Crystal record: BeMoO4 (I-4)

BeMoO4 was modelled from BeSO4 (I-4) by replacing S by Mo.

Quantum ESPRESSO relaxed the cell in PBEsol, with GBRV 1.5 ultrasoft PBEsol pseudopotentials, cutoffs of 50 Ry for the orbitals and 400 Ry for the density, and Gaussian smearing of 0.02 eV. A copy was also relaxed with the machine-learned potential SevenNet-0.

Computing times, on virtual CPUs of a shared server
Method | k-points | One run
PBEsol (Quantum ESPRESSO) | 7×7×7 | 2.8 min on 1 CPU
SevenNet-0 | n/a | under 1 s on 1 CPU
One run is the wall time to compute the 6-atom cell from scratch, at fixed geometry with those k-points, plus any analysis of its bands, orbitals and charges, which differs between methods.

The relaxed crystal lies within 0.1 Å of the higher symmetry F-43m. In a test of crystals so near a higher symmetry, about one in twenty had stopped over 1 meV per atom short of its minimum.

data_BeMoO4
_symmetry_space_group_name_H-M 'I-4'
_symmetry_Int_Tables_number 82
_cell_length_a 5.509
_cell_length_b 5.509
_cell_length_c 7.791
_cell_angle_alpha 90
_cell_angle_beta 90
_cell_angle_gamma 90
loop_
_atom_site_label
_atom_site_fract_x
_atom_site_fract_y
_atom_site_fract_z
Be1 0 0.5 0.25
O1 0.002 0.2605 0.1303
Mo1 0 0 0

Be has 4 O at 1.62 Å; Mo has 4 O at 1.76 Å.

Property | PBEsol | SevenNet-0
Band gap (eV) | 4.02 | n/a
Formation energy (eV/atom) | −2.271 | n/a
Volume per atom (Å³) | 19.70 | 20.41
Bulk modulus (GPa) | 82 | 73
Shear modulus (GPa) | 27 | 23
Debye temperature from elasticity (K) | 419 | 387
Highest TO phonon at Γ (cm⁻¹) | 1047 | 979

In PBEsol the gap is indirect; the valence edge is mainly O p; the conduction edge is mainly Mo d and O p.

At 0 K, PBEsol finds no imaginary vibration at the zone centre.